Relaxed structures: CsMgBr3

Films of CsMgBr3 with (10-10) faces were cut to different thicknesses. Each has the bulk's composition, and bare surfaces. The in-plane lattice was held at the bulk's, and all atoms relaxed.

CsMgBr3 (P63/mmc), relaxed in HSE06 (our DFT code):
{"group": "P6_3/mmc", "cell": {"a": 7.76, "c": 6.564}, "sites": [["Br", "6h", 0.1572, 0.3143, 0.25], ["Cs", "2d", "1/3", "2/3", 0.75], ["Mg", "2a", 0, 0, 0]]}

CsMgBr3 (P63/mmc), relaxed in MS-PBEl (VASP):
{"group": "P6_3/mmc", "cell": {"a": 7.985, "c": 6.67}, "sites": [["Br", "6h", 0.1536, 0.3073, 0.25], ["Cs", "2d", "1/3", "2/3", 0.75], ["Mg", "2a", 0, 0, 0]]}

CsMgBr3 (P63/mmc), relaxed in PBEsol+D3(BJ) (SIESTA):
{"group": "P6_3/mmc", "cell": {"a": 7.371, "c": 6.382}, "sites": [["Br", "6h", 0.1666, 0.3331, 0.25], ["Cs", "2d", "1/3", "2/3", 0.75], ["Mg", "2a", 0, 0, 0]]}

The (10-10) surface of CsMgBr3 (P63/mmc), 6.5 Å film, relaxed in HSE06 (our DFT code):
10
Lattice="7.7626 0 0 0 6.5641 0 0 0 17.3596" pbc="T T F"
Br 3.881 4.923 6.606
Cs 0 4.923 6.771
Br 2.035 1.641 7.585
Br 5.727 1.641 7.585
Mg 3.881 0 8.68
Mg 3.881 3.282 8.68
Br 2.035 4.923 9.775
Br 5.727 4.923 9.775
Cs 0 1.641 10.588
Br 3.881 1.641 10.754

The (10-10) surface of CsMgBr3 (P63/mmc), 6.5 Å film, relaxed in PBEsol (our DFT code):
10
Lattice="7.5512 0 0 0 6.4709 0 0 0 17.3596" pbc="T T F"
Br 3.776 4.853 6.603
Cs 0 4.853 6.809
Br 1.935 1.618 7.578
Br 5.616 1.618 7.578
Mg 3.776 0 8.68
Mg 3.776 3.235 8.68
Br 1.935 4.853 9.782
Br 5.616 4.853 9.782
Cs 0 1.618 10.55
Br 3.776 1.618 10.757

The (10-10) surface of CsMgBr3 (P63/mmc), 6.5 Å film, relaxed in r2SCAN (our DFT code):
10
Lattice="7.6777 0 0 0 6.5241 0 0 0 17.3596" pbc="T T F"
Br 3.839 4.893 6.598
Cs 0 4.893 6.757
Br 1.991 1.631 7.579
Br 5.687 1.631 7.579
Mg 3.839 0 8.68
Mg 3.839 3.262 8.68
Br 1.991 4.893 9.781
Br 5.687 4.893 9.781
Cs 0 1.631 10.603
Br 3.839 1.631 10.762

The (10-10) surface of CsMgBr3 (P63/mmc), 6.5 Å film, relaxed in MS-PBEl (VASP):
10
Lattice="7.9887 0 0 0 6.6702 0 0 0 17.3596" pbc="T T F"
Br 3.994 5.003 6.595
Cs 0 5.003 6.738
Br 2.132 1.668 7.58
Br 5.857 1.668 7.58
Mg 3.994 0 8.68
Mg 3.994 3.335 8.68
Br 2.132 5.003 9.779
Br 5.857 5.003 9.779
Cs 0 1.668 10.622
Br 3.994 1.668 10.764

The (10-10) surface of CsMgBr3 (P63/mmc), 6.5 Å film, relaxed in PBEsol+D3(BJ) (SIESTA):
10
Lattice="7.3708 0 0 0 6.3811 0 0 0 17.3596" pbc="T T F"
Br 3.685 4.786 6.576
Cs 0 4.786 6.792
Br 1.842 1.595 7.557
Br 5.529 1.595 7.557
Mg 3.685 0 8.68
Mg 3.685 3.191 8.68
Br 1.842 4.786 9.803
Br 5.529 4.786 9.803
Cs 0 1.595 10.567
Br 3.685 1.595 10.783

The (10-10) surface of CsMgBr3 (P63/mmc), 13.1 Å film, relaxed in HSE06 (our DFT code):
20
Lattice="7.7626 0 0 0 6.5641 0 0 0 23.8991" pbc="T T F"
Br 3.881 4.923 6.472
Cs 0 4.923 6.7
Br 2.02 1.641 7.518
Br 5.743 1.641 7.518
Mg 3.881 0.011 8.536
Mg 3.881 3.272 8.536
Br 2.067 4.923 9.666
Br 5.696 4.923 9.666
Br 3.881 1.641 10.661
Cs 0 1.641 10.841
Cs 3.881 4.923 13.058
Br 0 4.923 13.238
Br 1.814 1.641 14.233
Br 5.948 1.641 14.233
Mg 0 3.293 15.363
Mg 0 6.554 15.363
Br 1.861 4.923 16.381
Br 5.901 4.923 16.381
Cs 3.881 1.641 17.199
Br 0 1.641 17.427

The (10-10) surface of CsMgBr3 (P63/mmc), 13.1 Å film, relaxed in PBEsol (our DFT code):
20
Lattice="7.5512 0 0 0 6.4709 0 0 0 23.8991" pbc="T T F"
Br 3.776 4.853 6.561
Cs 0 4.853 6.822
Br 1.914 1.618 7.608
Br 5.637 1.618 7.608
Mg 3.776 0.01 8.629
Mg 3.776 3.225 8.629
Br 1.965 4.853 9.763
Br 5.587 4.853 9.763
Br 3.776 1.618 10.754
Cs 0 1.618 10.858
Cs 3.776 4.853 13.041
Br 0 4.853 13.145
Br 1.811 1.618 14.136
Br 5.74 1.618 14.136
Mg 0 3.246 15.27
Mg 0 6.461 15.27
Br 1.862 4.853 16.291
Br 5.689 4.853 16.291
Cs 3.776 1.618 17.077
Br 0 1.618 17.339

The (10-10) surface of CsMgBr3 (P63/mmc), 13.1 Å film, relaxed in r2SCAN (our DFT code):
20
Lattice="7.6777 0 0 0 6.5241 0 0 0 23.8991" pbc="T T F"
Br 3.839 4.893 6.505
Cs 0 4.893 6.719
Br 1.974 1.631 7.552
Br 5.703 1.631 7.552
Mg 3.839 0.01 8.578
Mg 3.839 3.253 8.578
Br 2.018 4.893 9.709
Br 5.66 4.893 9.709
Br 3.839 1.631 10.709
Cs 0 1.631 10.847
Cs 3.839 4.893 13.052
Br 0 4.893 13.19
Br 1.821 1.631 14.19
Br 5.857 1.631 14.19
Mg 0 3.272 15.321
Mg 0 6.515 15.321
Br 1.865 4.893 16.347
Br 5.813 4.893 16.347
Cs 3.839 1.631 17.18
Br 0 1.631 17.394

The (10-10) surface of CsMgBr3 (P63/mmc), 13.1 Å film, relaxed in MS-PBEl (VASP):
20
Lattice="7.9887 0 0 0 6.6702 0 0 0 23.8991" pbc="T T F"
Br 3.994 5.003 6.353
Cs 0 5.003 6.565
Br 2.121 1.668 7.403
Br 5.868 1.668 7.403
Mg 3.994 0.011 8.425
Mg 3.994 3.324 8.425
Br 2.166 5.003 9.564
Br 5.823 5.003 9.564
Br 3.994 1.668 10.566
Cs 0 1.668 10.817
Cs 3.994 5.003 13.083
Br 0 5.003 13.333
Br 1.828 1.668 14.335
Br 6.16 1.668 14.335
Mg 0 3.346 15.474
Mg 0 6.66 15.474
Br 1.873 5.003 16.496
Br 6.115 5.003 16.496
Cs 3.994 1.668 17.334
Br 0 1.668 17.546

The (10-10) surface of CsMgBr3 (P63/mmc), 13.1 Å film, relaxed in PBEsol+D3(BJ) (SIESTA):
20
Lattice="7.3708 0 0 0 6.3811 0 0 0 23.8991" pbc="T T F"
Br 3.685 4.786 6.607
Cs 0 4.786 6.873
Br 1.82 1.595 7.66
Br 5.551 1.595 7.66
Mg 3.685 0.008 8.705
Mg 3.685 3.183 8.705
Br 1.866 4.786 9.847
Br 5.505 4.786 9.847
Br 3.685 1.595 10.841
Cs 0 1.595 10.873
Cs 3.685 4.786 13.026
Br 0 4.786 13.058
Br 1.82 1.595 14.053
Br 5.551 1.595 14.053
Mg 0 3.198 15.194
Mg 0 6.373 15.194
Br 1.866 4.786 16.239
Br 5.505 4.786 16.239
Cs 3.685 1.595 17.026
Br 0 1.595 17.292

The (10-10) surface of CsMgBr3 (P63/mmc), 19.6 Å film, relaxed in HSE06 (our DFT code):
30
Lattice="7.7626 0 0 0 6.5641 0 0 0 30.4385" pbc="T T F"
Br 3.881 4.923 6.405
Cs 0 4.923 6.636
Br 2.02 1.641 7.451
Br 5.743 1.641 7.451
Mg 3.881 0.01 8.469
Mg 3.881 3.272 8.469
Br 2.068 4.923 9.598
Br 5.695 4.923 9.598
Br 3.881 1.641 10.593
Cs 0 1.641 10.763
Cs 3.881 4.923 12.989
Br 0 4.923 13.11
Br 1.83 1.641 14.163
Br 5.933 1.641 14.163
Mg 0 0 15.219
Mg 0 3.282 15.219
Br 1.83 4.923 16.276
Br 5.933 4.923 16.276
Br 0 1.641 17.329
Cs 3.881 1.641 17.45
Cs 0 4.923 19.676
Br 3.881 4.923 19.846
Br 2.068 1.641 20.841
Br 5.695 1.641 20.841
Mg 3.881 3.293 21.97
Mg 3.881 6.554 21.97
Br 2.02 4.923 22.987
Br 5.743 4.923 22.987
Cs 0 1.641 23.803
Br 3.881 1.641 24.033

The (10-10) surface of CsMgBr3 (P63/mmc), 19.6 Å film, relaxed in PBEsol (our DFT code):
30
Lattice="7.5512 0 0 0 6.4709 0 0 0 30.4385" pbc="T T F"
Br 3.776 4.853 6.56
Cs 0 4.853 6.823
Br 1.913 1.618 7.61
Br 5.638 1.618 7.61
Mg 3.776 0.01 8.629
Mg 3.776 3.225 8.629
Br 1.965 4.853 9.762
Br 5.586 4.853 9.762
Br 3.776 1.618 10.755
Cs 0 1.618 10.866
Cs 3.776 4.853 13.043
Br 0 4.853 13.107
Br 1.831 1.618 14.16
Br 5.72 1.618 14.16
Mg 0 0 15.219
Mg 0 3.235 15.219
Br 1.831 4.853 16.278
Br 5.72 4.853 16.278
Br 0 1.618 17.331
Cs 3.776 1.618 17.395
Cs 0 4.853 19.573
Br 3.776 4.853 19.683
Br 1.965 1.618 20.676
Br 5.586 1.618 20.676
Mg 3.776 3.246 21.809
Mg 3.776 6.461 21.809
Br 1.913 4.853 22.829
Br 5.638 4.853 22.829
Cs 0 1.618 23.615
Br 3.776 1.618 23.878

The (10-10) surface of CsMgBr3 (P63/mmc), 19.6 Å film, relaxed in r2SCAN (our DFT code):
30
Lattice="7.6777 0 0 0 6.5241 0 0 0 30.4385" pbc="T T F"
Br 3.839 4.893 6.451
Cs 0 4.893 6.666
Br 1.974 1.631 7.499
Br 5.703 1.631 7.499
Mg 3.839 0.009 8.525
Mg 3.839 3.253 8.525
Br 2.019 4.893 9.655
Br 5.659 4.893 9.655
Br 3.839 1.631 10.657
Cs 0 1.631 10.794
Cs 3.839 4.893 13.007
Br 0 4.893 13.1
Br 1.837 1.631 14.158
Br 5.841 1.631 14.158
Mg 0 0 15.219
Mg 0 3.262 15.219
Br 1.837 4.893 16.28
Br 5.841 4.893 16.28
Br 0 1.631 17.338
Cs 3.839 1.631 17.432
Cs 0 4.893 19.644
Br 3.839 4.893 19.782
Br 2.019 1.631 20.784
Br 5.659 1.631 20.784
Mg 3.839 3.272 21.914
Mg 3.839 6.515 21.914
Br 1.974 4.893 22.939
Br 5.703 4.893 22.939
Cs 0 1.631 23.773
Br 3.839 1.631 23.988

The (10-10) surface of CsMgBr3 (P63/mmc), 19.6 Å film, relaxed in MS-PBEl (VASP):
30
Lattice="7.9887 0 0 0 6.6702 0 0 0 30.4385" pbc="T T F"
Br 3.994 5.003 6.16
Cs 0 5.003 6.372
Br 2.121 1.668 7.211
Br 5.867 1.668 7.211
Mg 3.994 0.01 8.233
Mg 3.994 3.325 8.233
Br 2.167 5.003 9.37
Br 5.822 5.003 9.37
Br 3.994 1.668 10.374
Cs 0 1.668 10.618
Cs 3.994 5.003 12.902
Br 0 5.003 13.094
Br 1.84 1.668 14.157
Br 6.148 1.668 14.157
Mg 0 0 15.219
Mg 0 3.335 15.219
Br 1.84 5.003 16.282
Br 6.148 5.003 16.282
Br 0 1.668 17.345
Cs 3.994 1.668 17.537
Cs 0 5.003 19.82
Br 3.994 5.003 20.065
Br 2.167 1.668 21.068
Br 5.822 1.668 21.068
Mg 3.994 3.346 22.205
Mg 3.994 6.66 22.205
Br 2.121 5.003 23.227
Br 5.867 5.003 23.227
Cs 0 1.668 24.067
Br 3.994 1.668 24.279

The (10-10) surface of CsMgBr3 (P63/mmc), 19.6 Å film, relaxed in PBEsol+D3(BJ) (SIESTA):
30
Lattice="7.3708 0 0 0 6.3811 0 0 0 30.4385" pbc="T T F"
Br 3.685 4.786 6.673
Cs 0 4.786 6.944
Br 1.818 1.595 7.73
Br 5.553 1.595 7.73
Mg 3.685 0.008 8.77
Mg 3.685 3.183 8.77
Br 1.867 4.786 9.913
Br 5.503 4.786 9.913
Br 3.685 1.595 10.909
Cs 0 1.595 10.958
Br 0 4.786 13.096
Cs 3.685 4.786 13.1
Br 1.841 1.595 14.151
Br 5.529 1.595 14.151
Mg 0 0 15.219
Mg 0 3.191 15.219
Br 1.841 4.786 16.288
Br 5.529 4.786 16.288
Br 0 1.595 17.343
Cs 3.685 1.595 17.339
Cs 0 4.786 19.481
Br 3.685 4.786 19.529
Br 1.867 1.595 20.526
Br 5.503 1.595 20.526
Mg 3.685 3.198 21.668
Mg 3.685 6.373 21.668
Br 1.818 4.786 22.709
Br 5.553 4.786 22.709
Cs 0 1.595 23.494
Br 3.685 1.595 23.766
